Relaxed structures: Pt3Ni5Ge3Si5

Biaxial strain was applied to Pt3Ni5Ge3Si5 in the (001) plane. Positive strain is tensile. Indices refer to the conventional cell of the ordered crystal (Pm). The atoms and the rest of the lattice relaxed, so that the only stress is the imposed one.

Pt3Ni5Ge3Si5 (Pm), +0.5% biaxial strain in the (001) plane, relaxed in PBEsol (VASP):
{"group": "Pm", "cell": {"a": 5.362, "b": 3.495, "c": 11.603, "beta": 90.14}, "sites": [["Ge", "1a", 0.194, 0, 0.7946], ["Ge", "1a", 0.6935, 0, 0.4419], ["Ge", "1b", 0.8271, 0.5, 0.7014], ["Ni", "1a", 0.0137, 0, 0.5841], ["Ni", "1a", 0.5003, 0, 0.1604], ["Ni", "1b", 0.4787, 0.5, 0.3402], ["Ni", "1b", 0.5019, 0.5, 0.8532], ["Ni", "1b", 0.9999, 0.5, 0.3999], ["Pt", "1a", 0.5019, 0, 0.6454], ["Pt", "1a", 0.9987, 0, 0.1049], ["Pt", "1b", 0.9913, 0.5, 0.9124], ["Si", "1a", 0.1877, 0, 0.2993], ["Si", "1a", 0.6618, 0, 0.9645], ["Si", "1b", 0.3073, 0.5, 0.5309], ["Si", "1b", 0.3355, 0.5, 0.0488], ["Si", "1b", 0.8066, 0.5, 0.2181]]}

Pt3Ni5Ge3Si5 (Pm), +1% biaxial strain in the (001) plane, relaxed in PBEsol (VASP):
{"group": "Pm", "cell": {"a": 5.388, "b": 3.512, "c": 11.538, "beta": 90.16}, "sites": [["Ge", "1a", 0.1933, 0, 0.795], ["Ge", "1a", 0.694, 0, 0.4414], ["Ge", "1b", 0.8268, 0.5, 0.7006], ["Ni", "1a", 0.0142, 0, 0.584], ["Ni", "1a", 0.4998, 0, 0.1603], ["Ni", "1b", 0.0006, 0.5, 0.4003], ["Ni", "1b", 0.4787, 0.5, 0.34], ["Ni", "1b", 0.502, 0.5, 0.853], ["Pt", "1a", 0.502, 0, 0.6458], ["Pt", "1a", 0.9982, 0, 0.105], ["Pt", "1b", 0.991, 0.5, 0.9122], ["Si", "1a", 0.188, 0, 0.3], ["Si", "1a", 0.6618, 0, 0.964], ["Si", "1b", 0.3079, 0.5, 0.5316], ["Si", "1b", 0.3352, 0.5, 0.0491], ["Si", "1b", 0.8066, 0.5, 0.2178]]}

Pt3Ni5Ge3Si5 (Pm), +1.5% biaxial strain in the (001) plane, relaxed in PBEsol (VASP):
{"group": "Pm", "cell": {"a": 5.415, "b": 3.53, "c": 11.475, "beta": 90.17}, "sites": [["Ge", "1a", 0.1927, 0, 0.7953], ["Ge", "1a", 0.6945, 0, 0.4408], ["Ge", "1b", 0.8264, 0.5, 0.6998], ["Ni", "1a", 0.0147, 0, 0.5839], ["Ni", "1a", 0.4993, 0, 0.1603], ["Ni", "1b", 0.0012, 0.5, 0.4007], ["Ni", "1b", 0.4786, 0.5, 0.3398], ["Ni", "1b", 0.5022, 0.5, 0.8528], ["Pt", "1a", 0.5021, 0, 0.6461], ["Pt", "1a", 0.9977, 0, 0.1051], ["Pt", "1b", 0.9909, 0.5, 0.9121], ["Si", "1a", 0.1883, 0, 0.3006], ["Si", "1a", 0.6617, 0, 0.9636], ["Si", "1b", 0.3084, 0.5, 0.5322], ["Si", "1b", 0.3349, 0.5, 0.0494], ["Si", "1b", 0.8066, 0.5, 0.2174]]}

Pt3Ni5Ge3Si5 (Pm), +1.5% biaxial strain in the (001) plane, other dimensions held, relaxed in PBEsol (VASP):
{"group": "Pm", "cell": {"a": 5.415, "b": 3.53, "c": 11.669, "beta": 90.13}, "sites": [["Ge", "1a", 0.1947, 0, 0.7952], ["Ge", "1a", 0.6951, 0, 0.442], ["Ge", "1b", 0.8242, 0.5, 0.7014], ["Ni", "1a", 0.0125, 0, 0.5847], ["Ni", "1a", 0.499, 0, 0.1595], ["Ni", "1b", 0.0021, 0.5, 0.3991], ["Ni", "1b", 0.4802, 0.5, 0.3404], ["Ni", "1b", 0.5031, 0.5, 0.8544], ["Pt", "1a", 0.4997, 0, 0.6449], ["Pt", "1a", 0.9973, 0, 0.1051], ["Pt", "1b", 0.9924, 0.5, 0.9122], ["Si", "1a", 0.1895, 0, 0.2989], ["Si", "1a", 0.664, 0, 0.9645], ["Si", "1b", 0.3062, 0.5, 0.5313], ["Si", "1b", 0.3337, 0.5, 0.0488], ["Si", "1b", 0.8064, 0.5, 0.2176]]}
